Relaxed structures from a DFT study of Tl on Si's site in Si (Fd-3m)

They can include metastable forms and reference structures, such as a clean host or a free molecule. Learned potentials proposed many of the starting structures, and made any amorphous part.

A periodic cell (Si53Tl, charge -1), relaxed in r2SCAN:
54
Lattice="8.1665 -8.1665 0 8.1665 0 8.1665 0 -8.1665 8.1665" pbc="T T T"
Si 4.764 -3.402 2.024
Si 7.424 -6.064 2.1
Si 2.105 -0.739 2.1
Si 8.866 -10.209 3.406
Si 6.123 -7.467 3.407
Si 3.404 -4.761 3.41
Si 7.489 -8.843 4.745
Si 10.207 -6.126 4.747
Si 4.766 -6.141 4.758
Si 2.026 -3.399 4.758
Si 7.503 -3.405 4.759
Si 4.763 -0.663 4.759
Si 8.871 -12.917 6.114
Si 6.13 -10.204 6.127
Si 11.573 -10.211 6.127
Si 3.416 -7.464 6.115
Si 8.847 -7.485 6.121
Si 6.122 -4.761 6.126
Si 2.131 -6.038 7.402
Si 7.404 -0.761 7.406
Si 7.488 -11.579 7.483
Si 4.755 -8.845 7.482
Si 10.208 -8.845 7.481
Si 7.487 -6.124 7.482
Si 12.94 -6.124 7.482
Si 4.765 -3.402 7.5
Si 10.208 -3.391 7.482
Tl 8.853 -15.646 8.812
Si 11.578 -12.922 8.834
Si 8.846 -10.21 8.848
Si 14.285 -10.212 8.833
Si 6.123 -7.488 8.848
Si 11.572 -7.483 8.848
Si 8.849 -4.759 8.848
Si 6.113 -12.919 8.869
Si 3.415 -10.218 8.87
Si 10.204 -11.58 10.201
Si 7.485 -8.848 10.207
Si 12.943 -8.841 10.201
Si 4.754 -6.129 10.201
Si 10.21 -6.122 10.205
Si 7.491 -3.389 10.2
Si 11.574 -15.669 11.575
Si 8.829 -12.927 11.576
Si 14.296 -12.933 11.565
Si 6.122 -10.21 11.578
Si 11.566 -10.203 11.564
Si 8.848 -7.485 11.574
Si 12.931 -11.567 12.923
Si 10.207 -8.844 12.937
Si 7.489 -6.126 12.937
Si 14.279 -15.673 14.283
Si 11.567 -12.931 14.292
Si 8.825 -10.22 14.281

A periodic cell (Si53Tl, charge +1), relaxed in r2SCAN:
54
Lattice="8.1665 -8.1665 0 8.1665 0 8.1665 0 -8.1665 8.1665" pbc="T T T"
Si 4.763 -3.403 2.046
Si 7.412 -6.055 2.21
Si 2.117 -0.751 2.209
Si 8.821 -10.224 3.418
Si 6.106 -7.512 3.421
Si 3.394 -4.772 3.383
Si 7.482 -8.851 4.79
Si 4.763 -6.123 4.756
Si 10.213 -6.119 4.792
Si 2.044 -3.404 4.757
Si 7.485 -3.397 4.759
Si 4.766 -0.68 4.758
Si 8.862 -12.914 6.093
Si 6.12 -10.214 6.143
Si 11.571 -10.21 6.116
Si 3.42 -7.469 6.092
Si 8.847 -7.485 6.13
Si 6.123 -4.761 6.115
Si 2.167 -6.006 7.394
Si 7.369 -0.792 7.403
Si 7.511 -11.571 7.484
Si 4.764 -8.821 7.482
Si 10.21 -8.849 7.48
Si 7.484 -6.12 7.48
Si 12.932 -6.148 7.485
Si 4.766 -3.401 7.49
Si 10.185 -3.398 7.485
Tl 8.851 -15.644 8.711
Si 6.148 -12.953 8.811
Si 11.594 -12.906 8.838
Si 3.382 -10.183 8.81
Si 8.856 -10.206 8.846
Si 14.269 -10.228 8.839
Si 6.128 -7.477 8.846
Si 11.567 -7.496 8.846
Si 8.838 -4.764 8.846
Si 10.216 -11.565 10.2
Si 12.927 -8.854 10.201
Si 7.493 -8.84 10.194
Si 4.77 -6.116 10.199
Si 10.202 -6.131 10.192
Si 7.479 -3.404 10.2
Si 6.132 -10.2 11.549
Si 11.589 -15.624 11.586
Si 8.874 -12.912 11.588
Si 14.293 -12.93 11.576
Si 11.568 -10.207 11.576
Si 8.848 -7.485 11.562
Si 12.932 -11.568 12.938
Si 10.202 -8.838 12.93
Si 7.494 -6.132 12.931
Si 14.275 -15.667 14.258
Si 11.577 -12.923 14.309
Si 8.834 -10.222 14.259

A periodic cell (Si53Tl, charge +1, atomic moments summing to 0.9 μB), relaxed in r2SCAN:
54
Lattice="8.1665 -8.1665 0 8.1665 0 8.1665 0 -8.1665 8.1665" pbc="T T T"
Si 4.764 -3.401 2.043
Si 7.366 -6.024 2.16
Si 2.145 -0.796 2.16
Si 8.821 -10.223 3.409
Si 6.108 -7.511 3.409
Si 3.4 -4.766 3.396
Si 4.772 -6.123 4.75
Si 7.488 -8.845 4.768
Si 10.204 -6.128 4.767
Si 2.044 -3.396 4.752
Si 7.482 -3.406 4.754
Si 4.759 -0.682 4.753
Si 8.858 -12.906 6.108
Si 6.125 -10.208 6.129
Si 11.567 -10.205 6.122
Si 3.429 -7.472 6.108
Si 8.846 -7.487 6.126
Si 6.127 -4.766 6.122
Si 2.204 -5.967 7.386
Si 7.326 -0.836 7.404
Si 7.501 -11.559 7.483
Si 4.776 -8.83 7.482
Si 10.208 -8.846 7.478
Si 7.487 -6.124 7.477
Si 12.916 -6.136 7.484
Si 4.766 -3.401 7.476
Si 10.197 -3.415 7.485
Tl 8.868 -15.63 8.723
Si 6.11 -12.915 8.817
Si 3.419 -10.221 8.816
Si 8.851 -10.198 8.848
Si 6.136 -7.481 8.848
Si 11.559 -7.489 8.849
Si 8.843 -4.773 8.849
Si 11.608 -12.892 8.863
Si 14.252 -10.247 8.872
Si 10.214 -11.552 10.2
Si 12.91 -8.851 10.204
Si 7.492 -8.841 10.203
Si 4.782 -6.119 10.2
Si 10.205 -6.127 10.204
Si 7.482 -3.422 10.204
Si 11.582 -15.627 11.57
Si 8.873 -12.918 11.569
Si 14.295 -12.937 11.589
Si 6.131 -10.201 11.562
Si 11.562 -10.204 11.59
Si 8.848 -7.485 11.572
Si 12.93 -11.569 12.935
Si 10.202 -8.831 12.94
Si 7.5 -6.132 12.94
Si 14.273 -15.653 14.28
Si 11.567 -12.932 14.292
Si 8.849 -10.224 14.28

A periodic cell (Si53Tl, atomic moments summing to 0.5 μB), relaxed in r2SCAN:
54
Lattice="8.1665 -8.1665 0 8.1665 0 8.1665 0 -8.1665 8.1665" pbc="T T T"
Si 4.763 -3.402 2.034
Si 7.416 -6.059 2.161
Si 2.11 -0.746 2.162
Si 8.838 -10.219 3.417
Si 6.112 -7.495 3.417
Si 3.4 -4.766 3.399
Si 7.486 -8.846 4.772
Si 4.766 -6.131 4.755
Si 10.209 -6.123 4.772
Si 2.035 -3.4 4.755
Si 7.493 -3.403 4.756
Si 4.762 -0.672 4.756
Si 8.866 -12.913 6.102
Si 6.123 -10.21 6.136
Si 11.575 -10.213 6.12
Si 3.42 -7.467 6.102
Si 8.848 -7.485 6.131
Si 6.119 -4.758 6.12
Si 2.153 -6.017 7.392
Si 7.382 -0.78 7.399
Si 7.502 -11.573 7.482
Si 10.213 -8.851 7.478
Si 4.762 -8.831 7.482
Si 7.482 -6.119 7.478
Si 12.933 -6.139 7.482
Si 4.765 -3.401 7.495
Si 10.194 -3.397 7.482
Tl 8.853 -15.647 8.753
Si 6.13 -12.936 8.836
Si 11.588 -12.913 8.837
Si 3.398 -10.201 8.836
Si 8.852 -10.206 8.848
Si 14.277 -10.221 8.838
Si 6.129 -7.48 8.849
Si 11.567 -7.49 8.848
Si 8.843 -4.764 8.848
Si 10.213 -11.57 10.199
Si 7.488 -8.845 10.202
Si 12.932 -8.849 10.199
Si 4.764 -6.12 10.199
Si 10.207 -6.125 10.201
Si 7.484 -3.398 10.199
Si 11.583 -15.642 11.584
Si 8.856 -12.918 11.583
Si 14.296 -12.931 11.573
Si 6.127 -10.206 11.565
Si 11.567 -10.205 11.573
Si 8.847 -7.485 11.568
Si 12.932 -11.568 12.93
Si 10.204 -8.84 12.933
Si 7.492 -6.129 12.934
Si 14.275 -15.67 14.268
Si 11.572 -12.927 14.302
Si 8.829 -10.223 14.269

A periodic cell (Si127Tl, atomic moments summing to 0.5 μB), relaxed in r2SCAN:
128
Lattice="10.8887 -10.8887 0 10.8887 0 10.8887 0 -10.8887 10.8887" pbc="T T T"
Si 7.483 -6.123 2.041
Si 4.766 -3.405 2.041
Si 10.119 -8.76 2.179
Si 2.131 -0.767 2.179
Si 11.564 -12.956 3.432
Si 8.82 -10.214 3.433
Si 6.126 -7.49 3.401
Si 3.399 -4.762 3.401
Si 10.208 -11.569 4.778
Si 7.472 -8.851 4.78
Si 12.931 -8.846 4.779
Si 4.761 -6.127 4.76
Si 10.212 -6.11 4.78
Si 2.038 -3.417 4.779
Si 7.487 -3.401 4.759
Si 4.779 -0.676 4.78
Si 11.572 -15.651 6.124
Si 8.845 -12.932 6.133
Si 14.293 -12.932 6.122
Si 6.126 -10.205 6.124
Si 11.569 -10.208 6.135
Si 3.402 -7.487 6.121
Si 8.845 -7.484 6.122
Si 6.124 -4.765 6.119
Si 10.21 -14.296 7.486
Si 7.482 -11.567 7.486
Si 12.934 -11.572 7.488
Si 4.779 -8.849 7.468
Si 10.205 -8.843 7.488
Si 15.657 -8.848 7.487
Si 2.04 -6.11 7.468
Si 7.485 -6.125 7.488
Si 12.929 -6.119 7.487
Si 4.764 -3.404 7.488
Si 10.209 -3.418 7.467
Si 7.47 -0.679 7.467
Si 11.584 -18.348 8.813
Si 14.292 -15.655 8.846
Si 11.569 -12.932 8.847
Si 17.015 -12.932 8.845
Si 3.431 -10.194 8.813
Si 8.846 -10.208 8.847
Si 14.293 -10.208 8.847
Si 6.123 -7.485 8.846
Si 11.57 -7.485 8.847
Si 8.845 -4.762 8.845
Si 8.85 -15.655 8.85
Si 6.122 -12.927 8.85
Si 2.157 -8.733 10.107
Si 10.095 -0.792 10.109
Si 10.221 -17.015 10.208
Si 7.486 -14.291 10.207
Si 12.934 -14.29 10.206
Si 4.763 -11.556 10.208
Si 10.208 -11.569 10.208
Si 15.651 -11.572 10.206
Si 18.377 -8.861 10.208
Si 7.488 -8.843 10.206
Si 12.931 -8.847 10.208
Si 4.779 -6.109 10.212
Si 10.205 -6.126 10.206
Si 15.653 -6.124 10.208
Si 7.47 -3.418 10.212
Si 12.916 -3.399 10.208
Tl 11.571 -21.095 11.518
Si 8.846 -18.374 11.562
Si 14.323 -18.343 11.562
Si 6.125 -15.652 11.564
Si 17.013 -15.652 11.559
Si 11.572 -15.648 11.569
Si 19.704 -12.961 11.56
Si 3.404 -12.931 11.562
Si 8.847 -12.931 11.57
Si 14.295 -12.934 11.572
Si 6.13 -10.205 11.57
Si 11.569 -10.209 11.57
Si 17.008 -10.212 11.569
Si 8.844 -7.482 11.572
Si 14.292 -7.485 11.57
Si 11.565 -4.769 11.569
Si 12.932 -17.012 12.926
Si 10.209 -14.29 12.929
Si 15.658 -14.296 12.929
Si 7.487 -11.568 12.929
Si 12.931 -11.571 12.93
Si 18.373 -11.57 12.925
Si 4.766 -8.846 12.926
Si 10.207 -8.846 12.93
Si 15.651 -8.848 12.929
Si 7.481 -6.119 12.929
Si 12.929 -6.126 12.929
Si 10.207 -3.403 12.925
Si 14.319 -21.091 14.322
Si 17.013 -18.373 14.292
Si 11.575 -18.348 14.321
Si 8.85 -15.654 14.289
Si 14.292 -15.653 14.291
Si 19.736 -15.651 14.291
Si 6.123 -12.927 14.289
Si 11.571 -12.933 14.292
Si 17.014 -12.93 14.291
Si 8.844 -10.206 14.293
Si 14.294 -10.211 14.292
Si 11.567 -7.483 14.292
Si 10.208 -11.569 15.647
Si 12.93 -8.848 15.647
Si 15.653 -17.013 15.655
Si 12.932 -14.293 15.655
Si 18.375 -14.291 15.654
Si 15.656 -11.569 15.655
Si 7.484 -8.846 15.655
Si 10.208 -6.122 15.655
Si 17.012 -21.099 17.012
Si 14.294 -18.372 17.022
Si 19.738 -18.376 17.017
Si 11.568 -15.654 17.012
Si 17.014 -15.652 17.016
Si 8.847 -12.931 17.008
Si 14.29 -12.928 17.017
Si 11.569 -10.209 17.007
Si 18.376 -17.014 18.377
Si 15.652 -14.29 18.377
Si 12.925 -11.564 18.376
Si 10.213 -8.852 18.376
Si 19.707 -21.113 19.7
Si 17.017 -18.378 19.74
Si 14.288 -15.648 19.74
Si 11.553 -12.957 19.701

A periodic cell (Si127Tl, charge -1), relaxed in r2SCAN:
128
Lattice="10.8887 -10.8887 0 10.8887 0 10.8887 0 -10.8887 10.8887" pbc="T T T"
Si 7.471 -6.11 2.031
Si 4.778 -3.417 2.031
Si 10.115 -8.754 2.132
Si 2.136 -0.774 2.133
Si 11.585 -12.952 3.423
Si 8.824 -10.191 3.424
Si 6.129 -7.481 3.405
Si 3.407 -4.759 3.404
Si 10.211 -11.566 4.754
Si 7.471 -8.853 4.778
Si 12.927 -8.849 4.753
Si 4.763 -6.125 4.763
Si 10.215 -6.11 4.777
Si 2.035 -3.416 4.777
Si 7.487 -3.402 4.763
Si 4.778 -0.674 4.777
Si 11.564 -15.649 6.121
Si 8.851 -12.927 6.12
Si 14.295 -12.934 6.12
Si 6.128 -10.214 6.12
Si 11.569 -10.208 6.12
Si 3.406 -7.482 6.131
Si 8.843 -7.481 6.121
Si 6.125 -4.764 6.124
Si 10.207 -14.289 7.488
Si 7.488 -11.571 7.488
Si 12.932 -11.572 7.48
Si 4.782 -8.859 7.467
Si 10.206 -8.845 7.48
Si 15.65 -8.845 7.487
Si 2.03 -6.107 7.467
Si 7.485 -6.125 7.487
Si 12.932 -6.127 7.487
Si 4.764 -3.403 7.487
Si 10.219 -3.421 7.467
Si 7.468 -0.669 7.467
Si 11.585 -18.351 8.823
Si 8.85 -15.655 8.85
Si 14.294 -15.658 8.842
Si 6.122 -12.927 8.85
Si 11.573 -12.93 8.847
Si 17.019 -12.933 8.841
Si 3.427 -10.191 8.822
Si 8.848 -10.204 8.847
Si 14.291 -10.212 8.847
Si 6.118 -7.483 8.842
Si 11.565 -7.486 8.847
Si 8.844 -4.758 8.842
Si 2.132 -8.757 10.114
Si 10.118 -0.771 10.113
Si 10.212 -17.021 10.21
Si 7.487 -14.29 10.207
Si 12.933 -14.297 10.205
Si 4.757 -11.565 10.21
Si 10.207 -11.57 10.207
Si 15.659 -11.572 10.205
Si 18.383 -8.851 10.21
Si 7.48 -8.844 10.205
Si 12.932 -8.845 10.206
Si 4.782 -6.106 10.217
Si 10.205 -6.119 10.204
Si 15.651 -6.126 10.207
Si 7.469 -3.42 10.215
Si 12.926 -3.395 10.21
Si 14.314 -18.352 11.547
Si 19.713 -12.953 11.548
Tl 11.569 -21.097 11.568
Si 8.825 -18.352 11.582
Si 6.124 -15.652 11.566
Si 11.569 -15.655 11.569
Si 17.014 -15.651 11.576
Si 3.425 -12.953 11.582
Si 8.847 -12.93 11.572
Si 14.29 -12.928 11.563
Si 6.123 -10.207 11.569
Si 11.569 -10.208 11.567
Si 17.015 -10.208 11.568
Si 8.849 -7.487 11.564
Si 14.291 -7.486 11.572
Si 11.568 -4.762 11.568
Si 12.928 -17.023 12.925
Si 10.205 -14.297 12.932
Si 15.649 -14.287 12.931
Si 7.48 -11.572 12.932
Si 12.93 -11.57 12.93
Si 18.385 -11.567 12.925
Si 4.753 -8.849 12.925
Si 10.208 -8.847 12.93
Si 15.658 -8.844 12.932
Si 7.49 -6.128 12.931
Si 12.933 -6.119 12.932
Si 10.21 -3.392 12.925
Si 14.314 -21.113 14.312
Si 11.552 -18.351 14.312
Si 17.011 -18.38 14.286
Si 8.842 -15.657 14.293
Si 14.286 -15.655 14.287
Si 19.742 -15.649 14.287
Si 6.12 -12.935 14.293
Si 11.564 -12.928 14.289
Si 17.017 -12.925 14.286
Si 8.848 -10.213 14.289
Si 14.289 -10.203 14.289
Si 11.574 -7.488 14.289
Si 15.651 -17.015 15.648
Si 12.93 -14.288 15.649
Si 18.376 -14.29 15.649
Si 15.649 -11.569 15.649
Si 7.489 -8.847 15.65
Si 10.208 -6.128 15.65
Si 10.204 -11.573 15.658
Si 12.934 -8.844 15.659
Si 17.01 -21.092 17.01
Si 14.288 -18.378 17.009
Si 19.741 -18.38 17.016
Si 11.574 -15.655 17.01
Si 17.013 -15.653 17.011
Si 8.843 -12.934 17.019
Si 14.286 -12.925 17.017
Si 11.569 -10.208 17.013
Si 18.376 -17.015 18.374
Si 15.651 -14.29 18.374
Si 12.926 -11.564 18.383
Si 10.213 -8.851 18.383
Si 19.712 -21.113 19.711
Si 17.017 -18.378 19.739
Si 14.288 -15.649 19.739
Si 11.552 -12.954 19.711

A periodic cell (Si53Tl, net moment 1 μB), relaxed in HSE06:
54
Lattice="8.1665 -8.1665 0 8.1665 0 8.1665 0 -8.1665 8.1665" pbc="T T T"
Si 4.764 -3.403 2.044
Si 7.404 -6.045 2.184
Si 2.124 -0.758 2.184
Si 8.835 -10.23 3.427
Si 6.101 -7.499 3.428
Si 3.396 -4.769 3.394
Si 7.485 -8.848 4.773
Si 4.766 -6.119 4.755
Si 10.211 -6.121 4.775
Si 2.047 -3.401 4.755
Si 7.48 -3.402 4.755
Si 4.764 -0.686 4.755
Si 8.863 -12.906 6.094
Si 6.122 -10.212 6.133
Si 11.568 -10.207 6.125
Si 3.428 -7.47 6.094
Si 8.847 -7.485 6.13
Si 6.126 -4.765 6.125
Si 2.169 -6.001 7.377
Si 7.364 -0.797 7.381
Si 7.501 -11.57 7.48
Si 4.764 -8.832 7.479
Si 10.209 -8.846 7.482
Si 7.487 -6.123 7.482
Si 12.932 -6.138 7.479
Si 4.765 -3.401 7.479
Si 10.195 -3.398 7.48
Tl 8.852 -15.648 8.755
Si 6.126 -12.932 8.832
Si 11.598 -12.903 8.84
Si 3.403 -10.205 8.832
Si 8.851 -10.207 8.849
Si 14.266 -10.232 8.84
Si 6.126 -7.481 8.849
Si 11.568 -7.489 8.849
Si 8.844 -4.763 8.849
Si 10.214 -11.568 10.199
Si 12.93 -8.85 10.2
Si 7.491 -8.842 10.198
Si 4.766 -6.119 10.2
Si 10.204 -6.128 10.198
Si 7.482 -3.401 10.199
Si 11.595 -15.638 11.596
Si 8.86 -12.907 11.595
Si 14.293 -12.929 11.573
Si 6.131 -10.202 11.559
Si 11.569 -10.207 11.573
Si 8.847 -7.486 11.57
Si 12.931 -11.568 12.928
Si 10.206 -8.843 12.93
Si 7.49 -6.127 12.929
Si 14.267 -15.666 14.259
Si 11.574 -12.924 14.301
Si 8.832 -10.231 14.259

A periodic cell (Si53Tl, charge -1), relaxed in HSE06:
54
Lattice="8.1665 -8.1665 0 8.1665 0 8.1665 0 -8.1665 8.1665" pbc="T T T"
Si 4.764 -3.402 2.03
Si 7.412 -6.052 2.111
Si 2.117 -0.752 2.111
Si 8.863 -10.215 3.412
Si 6.117 -7.47 3.412
Si 3.405 -4.761 3.412
Si 7.49 -8.843 4.747
Si 10.206 -6.126 4.748
Si 4.766 -6.137 4.758
Si 2.03 -3.399 4.758
Si 7.498 -3.404 4.759
Si 4.763 -0.667 4.759
Si 8.866 -12.913 6.11
Si 6.13 -10.204 6.125
Si 11.574 -10.213 6.125
Si 3.42 -7.468 6.111
Si 8.847 -7.485 6.124
Si 6.119 -4.759 6.125
Si 2.138 -6.03 7.392
Si 7.395 -0.769 7.396
Si 7.487 -11.576 7.481
Si 4.758 -8.846 7.481
Si 10.211 -8.848 7.479
Si 7.485 -6.122 7.479
Si 12.937 -6.123 7.481
Si 4.765 -3.402 7.496
Si 10.209 -3.394 7.481
Tl 8.852 -15.647 8.818
Si 11.582 -12.918 8.836
Si 8.846 -10.209 8.848
Si 14.281 -10.218 8.835
Si 6.124 -7.487 8.848
Si 11.571 -7.484 8.848
Si 8.849 -4.761 8.848
Si 6.108 -12.914 8.866
Si 3.42 -10.223 8.866
Si 10.205 -11.577 10.201
Si 7.484 -8.849 10.207
Si 12.941 -8.842 10.2
Si 4.756 -6.127 10.201
Si 10.211 -6.121 10.206
Si 7.491 -3.391 10.2
Si 11.579 -15.667 11.58
Si 8.832 -12.921 11.581
Si 14.296 -12.932 11.565
Si 6.122 -10.21 11.578
Si 11.566 -10.204 11.565
Si 8.848 -7.485 11.573
Si 12.932 -11.567 12.922
Si 10.208 -8.845 12.934
Si 7.488 -6.125 12.934
Si 14.274 -15.669 14.278
Si 11.567 -12.932 14.291
Si 8.828 -10.224 14.277

A periodic cell (Si53Tl, charge +1), relaxed in HSE06:
54
Lattice="8.1665 -8.1665 0 8.1665 0 8.1665 0 -8.1665 8.1665" pbc="T T T"
Si 4.764 -3.402 2.055
Si 7.397 -6.04 2.24
Si 2.131 -0.765 2.239
Si 8.811 -10.236 3.43
Si 6.093 -7.522 3.431
Si 3.393 -4.773 3.382
Si 7.483 -8.85 4.797
Si 4.766 -6.111 4.754
Si 10.213 -6.119 4.799
Si 2.055 -3.403 4.754
Si 7.472 -3.4 4.757
Si 4.765 -0.693 4.756
Si 8.859 -12.905 6.083
Si 6.116 -10.217 6.139
Si 11.571 -10.211 6.117
Si 3.429 -7.473 6.081
Si 8.848 -7.486 6.139
Si 6.121 -4.761 6.118
Si 2.185 -5.987 7.376
Si 7.349 -0.812 7.384
Si 7.513 -11.564 7.48
Si 10.214 -8.853 7.479
Si 4.771 -8.819 7.479
Si 12.927 -6.151 7.481
Si 7.482 -6.118 7.478
Si 4.764 -3.4 7.48
Si 10.182 -3.404 7.481
Tl 8.851 -15.646 8.713
Si 6.145 -12.95 8.801
Si 11.605 -12.896 8.844
Si 3.384 -10.185 8.8
Si 8.856 -10.202 8.848
Si 14.259 -10.24 8.846
Si 6.132 -7.475 8.847
Si 11.562 -7.494 8.848
Si 8.839 -4.769 8.847
Si 10.22 -11.558 10.198
Si 12.92 -8.856 10.198
Si 7.494 -8.839 10.194
Si 4.776 -6.113 10.199
Si 10.201 -6.131 10.195
Si 7.478 -3.411 10.198
Si 6.135 -10.199 11.547
Si 11.601 -15.615 11.599
Si 8.883 -12.899 11.597
Si 14.293 -12.929 11.578
Si 11.569 -10.207 11.579
Si 8.847 -7.486 11.562
Si 12.931 -11.569 12.933
Si 10.203 -8.838 12.926
Si 7.494 -6.13 12.926
Si 14.266 -15.664 14.246
Si 8.836 -10.231 14.248
Si 11.579 -12.92 14.307

A periodic cell (Si53Tl, net moment 1 μB), relaxed in DD-RSH-CAM:
54
Lattice="8.1665 -8.1665 0 8.1665 0 8.1665 0 -8.1665 8.1665" pbc="T T T"
Si 4.764 -3.402 2.036
Si 7.404 -6.046 2.182
Si 2.124 -0.758 2.182
Si 8.833 -10.225 3.423
Si 6.105 -7.501 3.424
Si 3.401 -4.765 3.4
Si 7.486 -8.847 4.774
Si 4.766 -6.128 4.754
Si 10.211 -6.121 4.776
Si 2.038 -3.4 4.755
Si 7.49 -3.403 4.755
Si 4.763 -0.676 4.755
Si 8.863 -12.91 6.098
Si 6.122 -10.211 6.136
Si 11.574 -10.213 6.12
Si 3.424 -7.47 6.098
Si 8.848 -7.485 6.133
Si 6.12 -4.759 6.121
Si 2.169 -6.001 7.378
Si 7.365 -0.796 7.384
Si 7.502 -11.571 7.48
Si 10.213 -8.851 7.477
Si 4.764 -8.831 7.479
Si 7.483 -6.119 7.477
Si 12.933 -6.139 7.479
Si 4.765 -3.401 7.489
Si 10.194 -3.397 7.48
Tl 8.853 -15.647 8.754
Si 6.128 -12.934 8.832
Si 11.594 -12.907 8.842
Si 3.4 -10.202 8.833
Si 8.851 -10.205 8.848
Si 14.27 -10.228 8.842
Si 6.129 -7.481 8.849
Si 11.566 -7.489 8.848
Si 8.844 -4.765 8.848
Si 10.213 -11.568 10.198
Si 7.488 -8.846 10.201
Si 12.93 -8.85 10.198
Si 4.767 -6.12 10.198
Si 10.207 -6.125 10.201
Si 7.483 -3.401 10.198
Si 11.59 -15.636 11.591
Si 8.862 -12.912 11.59
Si 14.296 -12.932 11.573
Si 6.127 -10.207 11.565
Si 11.566 -10.204 11.573
Si 8.847 -7.485 11.568
Si 12.931 -11.568 12.927
Si 10.204 -8.841 12.931
Si 7.492 -6.128 12.931
Si 14.271 -15.667 14.263
Si 11.573 -12.925 14.303
Si 8.832 -10.227 14.264

A periodic cell (Si53Tl, charge -1), relaxed in DD-RSH-CAM:
54
Lattice="8.1665 -8.1665 0 8.1665 0 8.1665 0 -8.1665 8.1665" pbc="T T T"
Si 4.764 -3.402 2.028
Si 7.407 -6.048 2.116
Si 2.121 -0.756 2.116
Si 8.862 -10.215 3.413
Si 6.117 -7.471 3.413
Si 3.405 -4.761 3.413
Si 7.49 -8.842 4.747
Si 10.206 -6.127 4.748
Si 4.766 -6.138 4.758
Si 2.028 -3.399 4.758
Si 7.5 -3.404 4.759
Si 4.763 -0.666 4.759
Si 8.866 -12.912 6.11
Si 6.13 -10.204 6.125
Si 11.575 -10.213 6.125
Si 3.421 -7.468 6.111
Si 8.847 -7.485 6.125
Si 6.119 -4.759 6.125
Si 2.145 -6.023 7.386
Si 7.388 -0.776 7.39
Si 7.487 -11.576 7.481
Si 4.758 -8.846 7.481
Si 10.211 -8.848 7.479
Si 7.485 -6.121 7.479
Si 12.937 -6.123 7.481
Si 4.765 -3.402 7.496
Si 10.209 -3.394 7.481
Tl 8.852 -15.647 8.815
Si 11.583 -12.917 8.837
Si 8.846 -10.209 8.848
Si 14.28 -10.219 8.836
Si 6.124 -7.487 8.848
Si 11.571 -7.484 8.848
Si 8.849 -4.761 8.848
Si 6.108 -12.914 8.866
Si 3.42 -10.223 8.867
Si 10.205 -11.577 10.201
Si 7.484 -8.849 10.207
Si 12.941 -8.842 10.2
Si 4.756 -6.127 10.201
Si 10.211 -6.121 10.206
Si 7.491 -3.391 10.2
Si 11.58 -15.666 11.581
Si 8.832 -12.921 11.581
Si 14.296 -12.933 11.565
Si 6.122 -10.211 11.579
Si 11.566 -10.203 11.565
Si 8.847 -7.485 11.573
Si 12.932 -11.567 12.921
Si 10.208 -8.845 12.934
Si 7.488 -6.125 12.934
Si 14.274 -15.669 14.278
Si 11.567 -12.932 14.291
Si 8.828 -10.225 14.277

A periodic cell (Si53Tl, charge +1), relaxed in DD-RSH-CAM:
54
Lattice="8.1665 -8.1665 0 8.1665 0 8.1665 0 -8.1665 8.1665" pbc="T T T"
Si 4.764 -3.402 2.054
Si 7.389 -6.032 2.242
Si 2.139 -0.773 2.241
Si 8.812 -10.237 3.43
Si 6.092 -7.521 3.431
Si 3.393 -4.773 3.381
Si 7.483 -8.85 4.796
Si 4.765 -6.111 4.754
Si 10.213 -6.118 4.798
Si 2.055 -3.403 4.754
Si 7.472 -3.4 4.757
Si 4.765 -0.693 4.755
Si 8.859 -12.904 6.082
Si 6.116 -10.217 6.139
Si 11.571 -10.211 6.116
Si 3.431 -7.473 6.08
Si 8.848 -7.486 6.138
Si 6.121 -4.761 6.117
Si 2.191 -5.982 7.372
Si 7.344 -0.817 7.379
Si 7.513 -11.564 7.48
Si 10.214 -8.853 7.479
Si 4.771 -8.82 7.479
Si 12.928 -6.15 7.481
Si 7.482 -6.118 7.478
Si 4.764 -3.4 7.48
Si 10.183 -3.403 7.482
Tl 8.851 -15.646 8.72
Si 6.142 -12.947 8.802
Si 11.606 -12.895 8.845
Si 3.388 -10.189 8.801
Si 8.856 -10.202 8.848
Si 14.257 -10.241 8.846
Si 6.132 -7.475 8.847
Si 11.562 -7.494 8.847
Si 8.839 -4.769 8.847
Si 10.22 -11.558 10.199
Si 12.919 -8.856 10.198
Si 7.493 -8.839 10.194
Si 4.776 -6.114 10.2
Si 10.201 -6.131 10.195
Si 7.478 -3.411 10.199
Si 6.134 -10.199 11.546
Si 11.602 -15.616 11.599
Si 8.883 -12.899 11.598
Si 14.293 -12.929 11.579
Si 11.569 -10.207 11.579
Si 8.847 -7.486 11.562
Si 12.931 -11.569 12.934
Si 10.203 -8.838 12.927
Si 7.494 -6.13 12.927
Si 14.265 -15.664 14.245
Si 8.836 -10.233 14.247
Si 11.579 -12.92 14.308
